Crystal record: Hf3Pd4Si4 (Immm)

This crystal was derived from Hf3Ni4Si4 (Immm) by replacing Ni by Pd.

VASP relaxed the cell in r2SCAN, with PBE PAW potentials (Si, Pd, Hf_pv), a 450 eV cutoff, Gaussian smearing of 0.1 eV. A copy was also relaxed with the machine-learned potential SevenNet-l3i5 and vdW-DF2 (VASP).

Computing times, on virtual CPUs of a shared AMD EPYC server
Method | k-points | One run
r2SCAN (VASP) | 9×9×9 | 4 min on 16 CPUs
vdW-DF2 (VASP) | 9×9×9 | 3 min on 8 CPUs
SevenNet-l3i5 | n/a | under 1 s on 1 CPU
One run is the wall time to compute the 11-atom cell from scratch, at fixed geometry with those k-points, plus any analysis of its bands, orbitals and charges, which differs between methods.

vdW-DF2 is the second nonlocal van der Waals functional, made for molecules. The density of states is a broadened average over interpolated bands, and can be 20% or more from the value at the Fermi level itself.

Formation energy (eV/atom): r2SCAN gives −0.859, SevenNet-l3i5 gives −0.832, vdW-DF2 gives −0.521
Volume per atom (Å³): r2SCAN gives 15.84, SevenNet-l3i5 gives 16.21, vdW-DF2 gives 17.19
Bulk modulus (GPa): SevenNet-l3i5 gives 175
Density of states within 0.4 eV of E_F (states/eV per atom): r2SCAN gives 0.30, vdW-DF2 gives 0.40

It has no band gap in r2SCAN, and the states at the Fermi level are mainly Pd d and Hf d.

At 0 K, SevenNet-l3i5 finds no imaginary vibration in a supercell of 44 atoms.

The crystal is orthorhombic (Immm). Its primitive cell in extended XYZ format, in Å:
11
Lattice="-3.9616 0 0 0 6.754 0 1.9808 -3.377 -6.5113" pbc="T T T"
Si -1.981 4.633 0
Si -1.981 2.121 0
Si -1.981 3.377 -3.723
Si 0 0 -2.789
Pd -1.981 5.375 -2.261
Pd 0 -1.998 -4.251
Pd -1.981 1.379 -2.261
Pd 0 1.998 -4.251
Hf 0 0 0
Hf 0 3.377 -1.576
Hf -1.981 0 -4.935